Computed properties of Sr2SeBr2 (R-3m)

The starting structure is a calculated one from the Alexandria database (agm002315109).

How was it computed?
VASP relaxed the cell in HSE06+D3, with PBE PAW potentials (Se, Br, Sr_sv), a 450 eV cutoff, Gaussian smearing of 0.02 eV, 25% exact exchange screened at 0.2 1/Å, Pulay mixing, and energies, forces and stresses corrected to twice the k-points along each axis by r2SCAN's change. That geometry also served for PBEsol+D3(BJ)+SOC (GPAW). A copy was also relaxed with r2SCAN+D3(BJ) (our DFT code).

Computing times, on virtual CPUs of a shared AMD EPYC server
Method | k-points | One run
HSE06+D3 (VASP) | 4×4×4 | not given
r2SCAN+D3(BJ) (our DFT code) | 6×6×6 | 30 s on 1 CPU
PBEsol+D3(BJ)+SOC (GPAW) | 6×6×6 | not given
r2SCAN (GPAW) | 6×6×6 | not given
HLE17 (VASP) | 6×6×6 | not given
HSE12 (our DFT code) | 4×4×4 | 61 s on 1 CPU
One run is the wall time to compute the 5-atom cell from scratch, at fixed geometry with those k-points, plus any analysis of its bands, orbitals and charges, which differs between methods. Semilocal runs correct the energies, forces and stresses of HSE06+D3 (VASP) for a coarse k-mesh, and a single run's time leaves them out.

The formation energy's elemental references include the Br2 molecule. HSE06+D3 (VASP): In tests on layered crystals, this functional mostly had a layer's own lattice within 1%, but put the layers 2 to 3% too far apart. The HSE06+D3 k-mesh is coarse, which can put its gap about 0.05 eV off.

Where are the atoms?
The crystal is trigonal (R-3m). Its primitive cell in POSCAR format:
Sr2SeBr2
1.0
-2.243 3.8849 0
2.243 3.8849 0
-2.243 -1.295 -9.9592
Se Br Sr
1 2 2
Direct
0 0 0
0.2204 0.5592 0.3388
0.7796 0.4408 0.6612
0.3933 0.2135 0.8202
0.6067 0.7865 0.1798

What does the calculation predict?
Band gap (eV): HSE06+D3 gives 4.44, r2SCAN+D3(BJ) gives 3.89, PBEsol+D3(BJ)+SOC gives 3.24
Formation energy (eV/atom): r2SCAN+D3(BJ) gives −2.506
Volume per atom (Å³): HSE06+D3 gives 34.71, r2SCAN+D3(BJ) gives 34.08
Harmonic-mean electron mass (m_e): r2SCAN+D3(BJ) gives 0.682, PBEsol+D3(BJ)+SOC gives 0.710

In HSE06+D3 the valence edge is mainly Se p; the conduction edge is mainly Sr d.

What is known of its stability?
At 0 K, rVV10 in our DFT code finds no imaginary vibration at the zone centre.